Relaxed structures: Ag5Al

One point defect at a time was put into Ag5Al: Al vacancy; Ag-on-Al antisite; Al-on-Ag antisite (site 3 of 3). The perfect cell has 24 atoms. Its lattice was held, and the atoms relaxed.

Ag5Al (P4/mmm), relaxed in SG4 (VASP):
{"group": "P4/mmm", "cell": {"a": 2.889, "c": 11.8}, "sites": [["Ag", "1a", 0, 0, 0], ["Ag", "2g", 0, 0, 0.3436], ["Ag", "2h", 0.5, 0.5, 0.1696], ["Al", "1d", 0.5, 0.5, 0.5]]}

Ag5Al (P4/mmm), relaxed in r2SCAN+D3(BJ)-ATM (our DFT code):
{"group": "P4/mmm", "cell": {"a": 2.902, "c": 11.892}, "sites": [["Ag", "1a", 0, 0, 0], ["Ag", "2g", 0, 0, 0.3445], ["Ag", "2h", 0.5, 0.5, 0.17], ["Al", "1d", 0.5, 0.5, 0.5]]}

A neutral Al vacancy in Ag5Al (P4/mmm), 24-atom cell, relaxed in r2SCAN (our DFT code):
{"group": "I4/mmm", "cell": {"a": 5.827, "c": 23.91}, "sites": [["Ag", "4e", 0, 0, 0.1643], ["Ag", "4e", 0, 0, 0.3373], ["Ag", "8f", 0.25, 0.25, 0.25], ["Ag", "8g", 0, 0.5, 0.1634], ["Ag", "16m", 0.2474, 0.2474, 0.4246], ["Al", "2a", 0, 0, 0], ["Al", "4c", 0, 0.5, 0]]}

A neutral Al vacancy in Ag5Al (P4/mmm), 24-atom cell, relaxed in PBEsol (our DFT code):
{"group": "I4/mmm", "cell": {"a": 5.784, "c": 23.544}, "sites": [["Ag", "4e", 0, 0, 0.1644], ["Ag", "4e", 0, 0, 0.3368], ["Ag", "8f", 0.25, 0.25, 0.25], ["Ag", "8g", 0, 0.5, 0.1636], ["Ag", "16m", 0.2475, 0.2475, 0.4242], ["Al", "2a", 0, 0, 0], ["Al", "4c", 0, 0.5, 0]]}

A neutral Al vacancy in Ag5Al (P4/mmm), 24-atom cell, relaxed in SG4 (VASP):
{"group": "I4/mmm", "cell": {"a": 5.778, "c": 23.6}, "sites": [["Ag", "4e", 0, 0, 0.1633], ["Ag", "4e", 0, 0, 0.3357], ["Ag", "8f", 0.25, 0.25, 0.25], ["Ag", "8g", 0, 0.5, 0.1636], ["Ag", "16m", 0.2475, 0.2475, 0.0759], ["Al", "2b", 0, 0, 0.5], ["Al", "4c", 0, 0.5, 0]]}

A neutral Al vacancy in Ag5Al (P4/mmm), 24-atom cell, relaxed in r2SCAN+D3(BJ)-ATM (our DFT code):
{"group": "I4/mmm", "cell": {"a": 5.804, "c": 23.785}, "sites": [["Ag", "4e", 0, 0, 0.1643], ["Ag", "4e", 0, 0, 0.3372], ["Ag", "8f", 0.25, 0.25, 0.25], ["Ag", "8g", 0, 0.5, 0.1634], ["Ag", "16m", 0.2472, 0.2472, 0.4246], ["Al", "2a", 0, 0, 0], ["Al", "4c", 0, 0.5, 0]]}

A neutral Ag-on-Al antisite in Ag5Al (P4/mmm), 24-atom cell, relaxed in r2SCAN (our DFT code):
{"group": "I4/mmm", "cell": {"a": 5.827, "c": 23.91}, "sites": [["Ag", "2b", 0, 0, 0.5], ["Ag", "4e", 0, 0, 0.1662], ["Ag", "4e", 0, 0, 0.3359], ["Ag", "8f", 0.25, 0.25, 0.25], ["Ag", "8g", 0, 0.5, 0.1652], ["Ag", "16m", 0.2465, 0.2465, 0.0791], ["Al", "2a", 0, 0, 0], ["Al", "4c", 0, 0.5, 0]]}

A neutral Ag-on-Al antisite in Ag5Al (P4/mmm), 24-atom cell, relaxed in PBEsol (our DFT code):
{"group": "I4/mmm", "cell": {"a": 5.784, "c": 23.544}, "sites": [["Ag", "2b", 0, 0, 0.5], ["Ag", "4e", 0, 0, 0.1663], ["Ag", "4e", 0, 0, 0.3355], ["Ag", "8f", 0.25, 0.25, 0.25], ["Ag", "8g", 0, 0.5, 0.1655], ["Ag", "16m", 0.2467, 0.2467, 0.0795], ["Al", "2a", 0, 0, 0], ["Al", "4c", 0, 0.5, 0]]}

A neutral Ag-on-Al antisite in Ag5Al (P4/mmm), 24-atom cell, relaxed in SG4 (VASP):
{"group": "I4/mmm", "cell": {"a": 5.778, "c": 23.6}, "sites": [["Ag", "2a", 0, 0, 0], ["Ag", "4e", 0, 0, 0.1645], ["Ag", "4e", 0, 0, 0.3338], ["Ag", "8f", 0.25, 0.25, 0.25], ["Ag", "8g", 0, 0.5, 0.1655], ["Ag", "16m", 0.2468, 0.2468, 0.4204], ["Al", "2b", 0, 0, 0.5], ["Al", "4c", 0, 0.5, 0]]}

A neutral Ag-on-Al antisite in Ag5Al (P4/mmm), 24-atom cell, relaxed in r2SCAN+D3(BJ)-ATM (our DFT code):
{"group": "I4/mmm", "cell": {"a": 5.804, "c": 23.785}, "sites": [["Ag", "2b", 0, 0, 0.5], ["Ag", "4e", 0, 0, 0.1662], ["Ag", "4e", 0, 0, 0.3358], ["Ag", "8f", 0.25, 0.25, 0.25], ["Ag", "8g", 0, 0.5, 0.1653], ["Ag", "16m", 0.2465, 0.2465, 0.0792], ["Al", "2a", 0, 0, 0], ["Al", "4c", 0, 0.5, 0]]}

A neutral Al-on-Ag antisite (site 3 of 3) in Ag5Al (P4/mmm), 24-atom cell, relaxed in r2SCAN (our DFT code):
{"group": "I4mm", "cell": {"a": 5.827, "c": 23.91}, "sites": [["Ag", "2a", 0, 0, 0.1641], ["Ag", "2a", 0, 0, 0.6659], ["Ag", "2a", 0, 0, 0.8354], ["Ag", "4b", 0, 0.5, 0.1655], ["Ag", "4b", 0, 0.5, 0.3354], ["Ag", "8c", 0.2473, 0.2473, 0.2509], ["Ag", "8c", 0.2473, 0.2473, 0.4214], ["Ag", "8c", 0.2498, 0.2498, 0.0776], ["Al", "2a", 0, 0, 0.334], ["Al", "2a", 0, 0, 0.5009], ["Al", "2a", 0, 0, 0.9988], ["Al", "4b", 0, 0.5, 0.4995]]}

A neutral Al-on-Ag antisite (site 3 of 3) in Ag5Al (P4/mmm), 24-atom cell, relaxed in PBEsol (our DFT code):
{"group": "I4mm", "cell": {"a": 5.784, "c": 23.544}, "sites": [["Ag", "2a", 0, 0, 0.1644], ["Ag", "2a", 0, 0, 0.6657], ["Ag", "2a", 0, 0, 0.8352], ["Ag", "4b", 0, 0.5, 0.1657], ["Ag", "4b", 0, 0.5, 0.3352], ["Ag", "8c", 0.2476, 0.2476, 0.2508], ["Ag", "8c", 0.2477, 0.2477, 0.4212], ["Ag", "8c", 0.2499, 0.2499, 0.078], ["Al", "2a", 0, 0, 0.3334], ["Al", "2a", 0, 0, 0.5007], ["Al", "2a", 0, 0, 0.9992], ["Al", "4b", 0, 0.5, 0.4997]]}

A neutral Al-on-Ag antisite (site 3 of 3) in Ag5Al (P4/mmm), 24-atom cell, relaxed in SG4 (VASP):
{"group": "I4mm", "cell": {"a": 5.778, "c": 23.6}, "sites": [["Ag", "2a", 0, 0, 0.1657], ["Ag", "2a", 0, 0, 0.3352], ["Ag", "2a", 0, 0, 0.6644], ["Ag", "4b", 0, 0.5, 0.1657], ["Ag", "4b", 0, 0.5, 0.3352], ["Ag", "8c", 0.2477, 0.2477, 0.7508], ["Ag", "8c", 0.2478, 0.2478, 0.9211], ["Ag", "8c", 0.2499, 0.2499, 0.5782], ["Al", "2a", 0, 0, 0.0007], ["Al", "2a", 0, 0, 0.4992], ["Al", "2a", 0, 0, 0.8335], ["Al", "4b", 0, 0.5, 0.4997]]}

A neutral Al-on-Ag antisite (site 3 of 3) in Ag5Al (P4/mmm), 24-atom cell, relaxed in r2SCAN+D3(BJ)-ATM (our DFT code):
{"group": "I4mm", "cell": {"a": 5.804, "c": 23.785}, "sites": [["Ag", "2a", 0, 0, 0.1642], ["Ag", "2a", 0, 0, 0.6659], ["Ag", "2a", 0, 0, 0.8353], ["Ag", "4b", 0, 0.5, 0.1655], ["Ag", "4b", 0, 0.5, 0.3354], ["Ag", "8c", 0.2473, 0.2473, 0.2509], ["Ag", "8c", 0.2474, 0.2474, 0.4214], ["Ag", "8c", 0.2498, 0.2498, 0.0777], ["Al", "2a", 0, 0, 0.3341], ["Al", "2a", 0, 0, 0.5008], ["Al", "2a", 0, 0, 0.9989], ["Al", "4b", 0, 0.5, 0.4995]]}
